Relaxed structures: Ir2CoNi

Superlattices of Ir2CoNi and Ir2PtNi were built with (001) interfaces. Each has n planes of Co and then n of Pt, and n was varied. Each stands free: its atoms and lattice relaxed, so the two kinds of layer share one in-plane lattice. The two pure crystals are given unstrained, in the same structure.

Ir2CoNi (I-4m2), relaxed in r2SCAN:
{"group": "I-4m2", "cell": {"a": 3.621, "c": 7.491}, "sites": [["Co", "2a", 0, 0, 0], ["Ir", "2b", 0, 0, 0.5], ["Ir", "2c", 0, 0.5, 0.25], ["Ni", "2d", 0, 0.5, 0.75]]}

Ir2CoNi (I-4m2), relaxed in r2SCAN+rVV10:
{"group": "I-4m2", "cell": {"a": 3.61, "c": 7.47}, "sites": [["Co", "2a", 0, 0, 0], ["Ir", "2b", 0, 0, 0.5], ["Ir", "2c", 0, 0.5, 0.25], ["Ni", "2d", 0, 0.5, 0.75]]}

Ir2CoNi (I-4m2), relaxed in HSE06:
{"group": "I-4m2", "cell": {"a": 3.607, "c": 7.462}, "sites": [["Co", "2a", 0, 0, 0], ["Ir", "2b", 0, 0, 0.5], ["Ir", "2c", 0, 0.5, 0.25], ["Ni", "2d", 0, 0.5, 0.75]]}

Ir4CoPtNi2 (P-4m2), 1 + 1 superlattice, relaxed in PBEsol:
{"group": "P-4m2", "cell": {"a": 3.699, "c": 7.499}, "sites": [["Co", "1c", 0.5, 0.5, 0.5], ["Ir", "1b", 0.5, 0.5, 0], ["Ir", "1d", 0, 0, 0.5], ["Ir", "2g", 0, 0.5, 0.2588], ["Ni", "2g", 0, 0.5, 0.7428], ["Pt", "1a", 0, 0, 0]]}

Ir4CoPtNi2 (P-4m2), 1 + 1 superlattice, relaxed in r2SCAN+rVV10:
{"group": "P-4m2", "cell": {"a": 3.7, "c": 7.507}, "sites": [["Co", "1c", 0.5, 0.5, 0.5], ["Ir", "1b", 0.5, 0.5, 0], ["Ir", "1d", 0, 0, 0.5], ["Ir", "2g", 0, 0.5, 0.2589], ["Ni", "2g", 0, 0.5, 0.7425], ["Pt", "1a", 0, 0, 0]]}

Ir4CoPtNi2 (P-4m2), 1 + 1 superlattice, relaxed in HSE06:
{"group": "P-4m2", "cell": {"a": 3.693, "c": 7.515}, "sites": [["Co", "1c", 0.5, 0.5, 0.5], ["Ir", "1b", 0.5, 0.5, 0], ["Ir", "1d", 0, 0, 0.5], ["Ir", "2g", 0, 0.5, 0.2581], ["Ni", "2g", 0, 0.5, 0.7417], ["Pt", "1a", 0, 0, 0]]}

Ir4CoPtNi2 (P-4m2), 2 + 2 superlattice, relaxed in r2SCAN:
{"group": "P-4m2", "cell": {"a": 3.711, "c": 15.063}, "sites": [["Co", "2g", 0, 0.5, 0.8778], ["Ir", "1a", 0, 0, 0], ["Ir", "1d", 0, 0, 0.5], ["Ir", "2f", 0.5, 0.5, 0.2418], ["Ir", "2g", 0, 0.5, 0.1216], ["Ir", "2g", 0, 0.5, 0.628], ["Ni", "1b", 0.5, 0.5, 0], ["Ni", "1c", 0.5, 0.5, 0.5], ["Ni", "2e", 0, 0, 0.243], ["Pt", "2g", 0, 0.5, 0.3717]]}

Ir4CoPtNi2 (P-4m2), 2 + 2 superlattice, relaxed in PBEsol:
{"group": "P-4m2", "cell": {"a": 3.699, "c": 14.997}, "sites": [["Co", "2g", 0, 0.5, 0.8778], ["Ir", "1a", 0, 0, 0], ["Ir", "1d", 0, 0, 0.5], ["Ir", "2f", 0.5, 0.5, 0.242], ["Ir", "2g", 0, 0.5, 0.1217], ["Ir", "2g", 0, 0.5, 0.628], ["Ni", "1b", 0.5, 0.5, 0], ["Ni", "1c", 0.5, 0.5, 0.5], ["Ni", "2e", 0, 0, 0.2433], ["Pt", "2g", 0, 0.5, 0.3718]]}

Ir4CoPtNi2 (P-4m2), 2 + 2 superlattice, relaxed in r2SCAN+rVV10:
{"group": "P-4m2", "cell": {"a": 3.7, "c": 15.015}, "sites": [["Co", "2g", 0, 0.5, 0.8778], ["Ir", "1a", 0, 0, 0], ["Ir", "1d", 0, 0, 0.5], ["Ir", "2f", 0.5, 0.5, 0.2419], ["Ir", "2g", 0, 0.5, 0.1216], ["Ir", "2g", 0, 0.5, 0.628], ["Ni", "1b", 0.5, 0.5, 0], ["Ni", "1c", 0.5, 0.5, 0.5], ["Ni", "2e", 0, 0, 0.243], ["Pt", "2g", 0, 0.5, 0.3717]]}

Ir4CoPtNi2 (P-4m2), 2 + 2 superlattice, relaxed in HSE06:
{"group": "P-4m2", "cell": {"a": 3.691, "c": 15.044}, "sites": [["Co", "2g", 0, 0.5, 0.8776], ["Ir", "1a", 0, 0, 0], ["Ir", "1d", 0, 0, 0.5], ["Ir", "2f", 0.5, 0.5, 0.2419], ["Ir", "2g", 0, 0.5, 0.1213], ["Ir", "2g", 0, 0.5, 0.628], ["Ni", "1b", 0.5, 0.5, 0], ["Ni", "1c", 0.5, 0.5, 0.5], ["Ni", "2e", 0, 0, 0.2429], ["Pt", "2g", 0, 0.5, 0.3717]]}

Ir2PtNi (I-4m2), relaxed in PBEsol:
{"group": "I-4m2", "cell": {"a": 3.772, "c": 7.552}, "sites": [["Ir", "2b", 0, 0, 0.5], ["Ir", "2c", 0, 0.5, 0.25], ["Ni", "2d", 0, 0.5, 0.75], ["Pt", "2a", 0, 0, 0]]}

Ir2PtNi (I-4m2), relaxed in r2SCAN+rVV10:
{"group": "I-4m2", "cell": {"a": 3.775, "c": 7.561}, "sites": [["Ir", "2b", 0, 0, 0.5], ["Ir", "2c", 0, 0.5, 0.25], ["Ni", "2d", 0, 0.5, 0.75], ["Pt", "2a", 0, 0, 0]]}

Ir2PtNi (I-4m2), relaxed in HSE06:
{"group": "I-4m2", "cell": {"a": 3.762, "c": 7.587}, "sites": [["Ir", "2b", 0, 0, 0.5], ["Ir", "2c", 0, 0.5, 0.25], ["Ni", "2d", 0, 0.5, 0.75], ["Pt", "2a", 0, 0, 0]]}
